Computed properties of CoZnAl2 (Cmcm)

CoZnAl2 was modelled from CoGaAl2 (Cmcm) by replacing Ga by Zn.

Structure relaxed by r2SCAN in our DFT code. Relaxed separately: the hybrid HSE03 (our DFT code), PBEsol (our DFT code) and the machine-learned potential MACE-MPA-0.

Computing times, on virtual CPUs of a shared Intel Xeon server
Method | k-points | One run
r2SCAN (our DFT code) | 12×12×5 | 1.8 min on 2 CPUs
PBEsol (our DFT code) | 12×12×5 | 2.4 min on 1 CPU
r2SCAN+rVV10 (our DFT code) | 12×12×5 | 70 s on 2 CPUs
HSE03 (our DFT code) | 10×10×4 | 1.7 min on 8 CPUs
MACE-MPA-0 | n/a | under 1 s on 1 CPU
One run is the wall time to compute the 8-atom cell from scratch, at fixed geometry with those k-points, plus any analysis of its bands, orbitals and charges, which differs between methods.

r2SCAN tends to overstate a metal's moments. HSE03 tends to make a metal's bands too wide and its moments too large, so a GGA is often nearer to measurement. HSE03 is the screened hybrid HSE with about the range that was first printed for it, which is shorter than HSE06's. The density of states is a broadened average over interpolated bands, and can be 20% or more from the value at the Fermi level itself. The spins were started parallel, and another order may lie lower.

data_CoZnAl2
_symmetry_space_group_name_H-M 'Cmcm'
_symmetry_Int_Tables_number 63
_cell_length_a 2.938
_cell_length_b 9.481
_cell_length_c 7.78
_cell_angle_alpha 90
_cell_angle_beta 90
_cell_angle_gamma 90
loop_
_atom_site_label
_atom_site_fract_x
_atom_site_fract_y
_atom_site_fract_z
Al1 0 0.3607 0.0446
Co1 0 0.2488 0.75
Zn1 0 0.036 0.25

Property | r2SCAN | HSE03 | PBEsol | MACE-MPA-0
Formation energy (eV/atom) | −0.197 | n/a | −0.250 | −0.256
Spin moment per atom (μB) | 0.11 | 0.21 | 0.06 | n/a
Volume per atom (Å³) | 13.54 | n/a | 13.43 | 13.81
Bulk modulus (GPa) | 117 | n/a | 118 | 109
Density of states at E_F (states/eV per atom) | 0.31 | 0.16 | 0.48 | n/a
Shear modulus (GPa) | 66 | n/a | 60 | 54
Debye temperature from elasticity (K) | 484 | n/a | 461 | 437
Highest phonon at Γ (cm⁻¹) | n/a | n/a | 384 | 346

It has no band gap in r2SCAN, and the states at the Fermi level are mainly Al p and Co d. It has none in HSE03 either. r2SCAN-L in the program VASP has no result, as it failed a test of convergence.

At 0 K, PBEsol finds no imaginary vibration at the zone centre.